Relaxed structures: SrTiO3

The amount of N in SrTiO3 was varied, by putting it in place of one O atom in cells of 40, 20 and 10 atoms. In each cell the atoms and the lattice relaxed.

N substituting for O in SrTiO3 (Pm-3m), 4.17% N, spin-polarized, relaxed in PBEsol (Quantum ESPRESSO):
{"group": "P4/mmm", "cell": {"a": 7.78, "c": 7.806}, "sites": [["N", "1c", 0.5, 0.5, 0], ["O", "1a", 0, 0, 0], ["O", "1b", 0, 0, 0.5], ["O", "1d", 0.5, 0.5, 0.5], ["O", "2e", 0, 0.5, 0.5], ["O", "2f", 0, 0.5, 0], ["O", "8s", 0, 0.2498, 0.2499], ["O", "8t", 0.2489, 0.5, 0.2509], ["Sr", "4j", 0.2481, 0.2481, 0], ["Sr", "4k", 0.2504, 0.2504, 0.5], ["Ti", "2g", 0, 0, 0.2507], ["Ti", "2h", 0.5, 0.5, 0.2502], ["Ti", "4i", 0, 0.5, 0.2498]]}

N substituting for O in SrTiO3 (Pm-3m), 8.33% N, spin-polarized, relaxed in PBEsol (Quantum ESPRESSO):
{"group": "I4/mmm", "cell": {"a": 7.787, "c": 7.832}, "sites": [["N", "2a", 0, 0, 0], ["O", "2b", 0, 0, 0.5], ["O", "4c", 0, 0.5, 0], ["O", "16n", 0, 0.251, 0.251], ["Sr", "8h", 0.2479, 0.2479, 0.5], ["Ti", "4d", 0, 0.5, 0.25], ["Ti", "4e", 0, 0, 0.2492]]}

N substituting for O in SrTiO3 (Pm-3m), 16.7% N, spin-polarized, relaxed in PBEsol (Quantum ESPRESSO):
{"group": "I4/mmm", "cell": {"a": 5.512, "c": 7.888}, "sites": [["N", "2b", 0, 0, 0.5], ["O", "2a", 0, 0, 0], ["O", "8f", 0.25, 0.25, 0.25], ["Sr", "4c", 0, 0.5, 0], ["Ti", "4e", 0, 0, 0.2485]]}
